Relaxed structures: Na4Ag2PSb

In Na4Ag2PSb, one Sb atom in 4 was replaced by Si, S or Ge. All runs used one cell of 32 atoms, in which the atoms and the lattice relaxed.

Na4Ag2PSb (Amm2), relaxed in r2SCAN+D3(BJ)-ATM:
{"group": "Amm2", "cell": {"a": 5.601, "b": 8.852, "c": 7.511}, "sites": [["Ag", "4c", 0.2517, 0, 0.6737], ["Na", "4d", 0, 0.1713, 0.0024], ["Na", "4e", 0.5, 0.1817, 0.2896], ["P", "2b", 0.5, 0, 0.9402], ["Sb", "2a", 0, 0, 0.3685]]}

Si substituting for Sb in Na4Ag2PSb (Amm2), 1 in 4, spin-polarized, relaxed in r2SCAN:
{"group": "Fmm2", "cell": {"a": 11.288, "b": 17.756, "c": 15.032}, "sites": [["Ag", "8d", 0.1258, 0, 0.6727], ["Ag", "8d", 0.1259, 0, 0.1645], ["Ag", "16e", 0.1258, 0.2485, 0.9115], ["Na", "8c", 0, 0.0826, 0.9947], ["Na", "8c", 0, 0.0847, 0.5025], ["Na", "8c", 0, 0.1619, 0.7452], ["Na", "8c", 0, 0.1641, 0.2487], ["Na", "16e", 0.2491, 0.1587, 0.1047], ["Na", "16e", 0.2495, 0.0886, 0.855], ["P", "8b", 0.25, 0.25, 0.2791], ["P", "8d", 0.2467, 0, 0.5339], ["Sb", "4a", 0, 0, 0.3171], ["Sb", "8c", 0, 0.2482, 0.0636], ["Si", "4a", 0, 0, 0.8078]]}

Si substituting for Sb in Na4Ag2PSb (Amm2), 1 in 4, spin-polarized, relaxed in PBEsol:
{"group": "Fmm2", "cell": {"a": 11.158, "b": 17.825, "c": 14.845}, "sites": [["Ag", "8d", 0.1241, 0, 0.6703], ["Ag", "8d", 0.1265, 0, 0.1651], ["Ag", "16e", 0.1258, 0.2488, 0.9125], ["Na", "8c", 0, 0.0837, 0.9927], ["Na", "8c", 0, 0.0861, 0.5027], ["Na", "8c", 0, 0.1608, 0.7476], ["Na", "8c", 0, 0.1642, 0.2501], ["Na", "16e", 0.2468, 0.0899, 0.8542], ["Na", "16e", 0.2496, 0.1586, 0.1038], ["P", "8b", 0.25, 0.25, 0.2793], ["P", "8d", 0.2485, 0, 0.5323], ["Sb", "4a", 0, 0, 0.3183], ["Sb", "8c", 0, 0.2483, 0.0655], ["Si", "4a", 0, 0, 0.8081]]}

Si substituting for Sb in Na4Ag2PSb (Amm2), 1 in 4, spin-polarized, relaxed in r2SCAN+D3(BJ)-ATM:
{"group": "Fmm2", "cell": {"a": 11.202, "b": 17.555, "c": 14.928}, "sites": [["Ag", "8d", 0.1258, 0, 0.1645], ["Ag", "8d", 0.1259, 0, 0.6727], ["Ag", "16e", 0.1258, 0.2485, 0.9117], ["Na", "8c", 0, 0.0826, 0.9943], ["Na", "8c", 0, 0.0848, 0.5025], ["Na", "8c", 0, 0.1617, 0.7455], ["Na", "8c", 0, 0.164, 0.2488], ["Na", "16e", 0.2492, 0.1587, 0.1045], ["Na", "16e", 0.2493, 0.0886, 0.8549], ["P", "8b", 0.25, 0.25, 0.2782], ["P", "8d", 0.2468, 0, 0.5327], ["Sb", "4a", 0, 0, 0.3181], ["Sb", "8c", 0, 0.2481, 0.0648], ["Si", "4a", 0, 0, 0.8088]]}

S substituting for Sb in Na4Ag2PSb (Amm2), 1 in 4, relaxed in r2SCAN:
{"group": "Fmm2", "cell": {"a": 11.332, "b": 17.694, "c": 14.851}, "sites": [["Ag", "8d", 0.1245, 0, 0.6679], ["Ag", "8d", 0.1265, 0, 0.1638], ["Ag", "16e", 0.1256, 0.2475, 0.9128], ["Na", "8c", 0, 0.0846, 0.9947], ["Na", "8c", 0, 0.0859, 0.5001], ["Na", "8c", 0, 0.1581, 0.751], ["Na", "8c", 0, 0.1662, 0.2501], ["Na", "16e", 0.2451, 0.091, 0.3545], ["Na", "16e", 0.2482, 0.1602, 0.1033], ["P", "8b", 0.25, 0.25, 0.2796], ["P", "8d", 0.2458, 0, 0.5326], ["S", "4a", 0, 0, 0.8083], ["Sb", "4a", 0, 0, 0.3165], ["Sb", "8c", 0, 0.2497, 0.0664]]}

S substituting for Sb in Na4Ag2PSb (Amm2), 1 in 4, relaxed in PBEsol:
{"group": "Fmm2", "cell": {"a": 11.285, "b": 17.71, "c": 14.658}, "sites": [["Ag", "8d", 0.1246, 0, 0.6689], ["Ag", "8d", 0.1265, 0, 0.1639], ["Ag", "16e", 0.1258, 0.2478, 0.913], ["Na", "8c", 0, 0.0851, 0.9947], ["Na", "8c", 0, 0.0868, 0.5008], ["Na", "8c", 0, 0.158, 0.7514], ["Na", "8c", 0, 0.1654, 0.2508], ["Na", "16e", 0.2452, 0.0913, 0.3537], ["Na", "16e", 0.2483, 0.16, 0.1022], ["P", "8b", 0.25, 0.25, 0.2792], ["P", "8d", 0.2449, 0, 0.5328], ["S", "4a", 0, 0, 0.8076], ["Sb", "4a", 0, 0, 0.3174], ["Sb", "8c", 0, 0.2495, 0.0671]]}

S substituting for Sb in Na4Ag2PSb (Amm2), 1 in 4, relaxed in r2SCAN+D3(BJ)-ATM:
{"group": "Fmm2", "cell": {"a": 11.239, "b": 17.496, "c": 14.745}, "sites": [["Ag", "8d", 0.1245, 0, 0.6685], ["Ag", "8d", 0.1264, 0, 0.1638], ["Ag", "16e", 0.1256, 0.2476, 0.913], ["Na", "8c", 0, 0.0844, 0.9937], ["Na", "8c", 0, 0.086, 0.5002], ["Na", "8c", 0, 0.1581, 0.7511], ["Na", "8c", 0, 0.1659, 0.2503], ["Na", "16e", 0.2461, 0.0908, 0.3542], ["Na", "16e", 0.2482, 0.1601, 0.1031], ["P", "8b", 0.25, 0.25, 0.2786], ["P", "8d", 0.2456, 0, 0.5316], ["S", "4a", 0, 0, 0.8103], ["Sb", "4a", 0, 0, 0.3175], ["Sb", "8c", 0, 0.2496, 0.0675]]}

Ge substituting for Sb in Na4Ag2PSb (Amm2), 1 in 4, spin-polarized, relaxed in r2SCAN:
{"group": "Fmm2", "cell": {"a": 11.286, "b": 17.758, "c": 15.059}, "sites": [["Ag", "8d", 0.1255, 0, 0.6705], ["Ag", "8d", 0.1261, 0, 0.1647], ["Ag", "16e", 0.1258, 0.2483, 0.9115], ["Ge", "4a", 0, 0, 0.8114], ["Na", "8c", 0, 0.0829, 0.9959], ["Na", "8c", 0, 0.0848, 0.502], ["Na", "8c", 0, 0.1615, 0.745], ["Na", "8c", 0, 0.1643, 0.2487], ["Na", "16e", 0.2492, 0.1587, 0.1047], ["Na", "16e", 0.2498, 0.0888, 0.8551], ["P", "8b", 0.25, 0.25, 0.2793], ["P", "8d", 0.2478, 0, 0.5333], ["Sb", "4a", 0, 0, 0.3169], ["Sb", "8c", 0, 0.2484, 0.0636]]}

Ge substituting for Sb in Na4Ag2PSb (Amm2), 1 in 4, spin-polarized, relaxed in PBEsol:
{"group": "Fmm2", "cell": {"a": 11.161, "b": 17.841, "c": 14.859}, "sites": [["Ag", "8d", 0.1238, 0, 0.668], ["Ag", "8d", 0.1267, 0, 0.1651], ["Ag", "16e", 0.1258, 0.2487, 0.9125], ["Ge", "4a", 0, 0, 0.8117], ["Na", "8c", 0, 0.0842, 0.9942], ["Na", "8c", 0, 0.0863, 0.502], ["Na", "8c", 0, 0.1606, 0.7477], ["Na", "8c", 0, 0.1644, 0.25], ["Na", "16e", 0.2476, 0.0903, 0.8543], ["Na", "16e", 0.2498, 0.1587, 0.1039], ["P", "8b", 0.25, 0.25, 0.2795], ["P", "8d", 0.2498, 0, 0.5316], ["Sb", "4a", 0, 0, 0.3179], ["Sb", "8c", 0, 0.2486, 0.0655]]}

Ge substituting for Sb in Na4Ag2PSb (Amm2), 1 in 4, spin-polarized, relaxed in r2SCAN+D3(BJ)-ATM:
{"group": "Fmm2", "cell": {"a": 11.197, "b": 17.557, "c": 14.95}, "sites": [["Ag", "8d", 0.1256, 0, 0.6706], ["Ag", "8d", 0.1261, 0, 0.1646], ["Ag", "16e", 0.1257, 0.2482, 0.9117], ["Ge", "4a", 0, 0, 0.8124], ["Na", "8c", 0, 0.0829, 0.9955], ["Na", "8c", 0, 0.0849, 0.502], ["Na", "8c", 0, 0.1613, 0.7454], ["Na", "8c", 0, 0.1644, 0.2487], ["Na", "16e", 0.2494, 0.0889, 0.8551], ["Na", "16e", 0.2495, 0.1587, 0.1046], ["P", "8b", 0.25, 0.25, 0.2783], ["P", "8d", 0.2476, 0, 0.5321], ["Sb", "4a", 0, 0, 0.3178], ["Sb", "8c", 0, 0.2484, 0.0647]]}
